Tetragonal Sr3BN3 from first principles

This crystal was modelled from Ca3BN3 (P4/mmm) by replacing Ca by Sr.

How was it computed?
Structure relaxed by r2SCAN in our DFT code. Relaxed separately: the hybrid HSE06 (VASP).

Computing times, on virtual CPUs of a shared AMD EPYC server
Method | k-points | One run
r2SCAN (our DFT code) | 7×7×3 | 15 s on 1 CPU
r2SCAN (VASP) | 7×7×3 | not given
TASK (VASP) | 7×7×3 | not given
r2SCAN+SOC (our DFT code) | 7×7×3 | 26 s on 1 CPU
r2SCAN0 (our DFT code) | 4×4×2 | 40 s on 1 CPU
HSE06 (VASP) | 4×4×2 | not given
One run is the wall time to compute the 7-atom cell from scratch, at fixed geometry with those k-points, plus any analysis of its bands, orbitals and charges, which differs between methods. Semilocal runs correct the energies, forces and stresses of r2SCAN0 (our DFT code) and HSE06 (VASP) for a coarse k-mesh, and a single run's time leaves them out.

For the thermal conductivity, force constants were fitted to randomly displaced supercells, with k-meshes of their own, for the phonons' Boltzmann equation with three-phonon, four-phonon and isotope scattering. The crystal is perfect, ordered and at its 0 K volume, and conduction and scattering by electrons are left out. With r2SCAN or PBEsol, half of about 90 measured crystals came within a fifth and nine in ten within a factor of 2, not counting the softest and most anharmonic, for which no value is given. A learned potential lacks long-range dipole forces, and is typically 10 to 25% from DFT. The HSE06 k-mesh is coarse, which can put its gap about 0.05 eV off.

What does the calculation predict?
Band gap (eV): r2SCAN gives 0.87, HSE06 gives 1.36
Formation energy (eV/atom): r2SCAN gives −1.113, HSE06 gives −0.958
Volume per atom (Å³): r2SCAN gives 17.54, HSE06 gives 17.61
Mean lattice thermal conductivity at 300 K (W/(m K)): r2SCAN gives 5.0

In r2SCAN the gap is nearly direct; the valence edge is mainly N p; the conduction edge is mainly Sr s and N s. r2SCAN0 typically makes a semiconductor's gap 0.7 eV too wide. The hybrid r2SCAN0 in our DFT code disagrees on the band gap, giving 2.26 eV. TASK in the program VASP disagrees on the band gap, giving 1.98 eV.

What is known of its stability?
At 0 K, r2SCAN finds no imaginary vibration at the zone centre.

Where are the atoms?
The crystal is tetragonal (P4/mmm). Its primitive cell in JSON:
{"lattice_angstrom": [[3.8246, 0.0, 0.0], [0.0, 3.8246, 0.0], [0.0, 0.0, 8.3961]], "species": ["B", "N", "N", "N", "Sr", "Sr", "Sr"], "fractional": [[0.0, 0.0, 0.5], [0.5, 0.5, 0.0], [0.0, 0.0, 0.3393], [0.0, 0.0, 0.6607], [0.0, 0.0, 0.0], [0.5, 0.5, 0.2858], [0.5, 0.5, 0.7142]]}